Relaxed structures: NbVN2

In NbVN2, every Nb atom was replaced by Zr, Hf, Ta or W. Each began in the structure of NbVN2, and the atoms and the lattice relaxed within its symmetry.

HfVN2 (Imm2), held on the lattice of NbVN2, spin-polarized, relaxed in PBEsol (Quantum ESPRESSO):
{"group": "Imm2", "cell": {"a": 2.844, "b": 5.488, "c": 4.902}, "sites": [["Hf", "2a", 0, 0, 0.3305], ["N", "4d", 0, 0.2382, 0.6709], ["V", "2b", 0, 0.5, 0.3278]]}
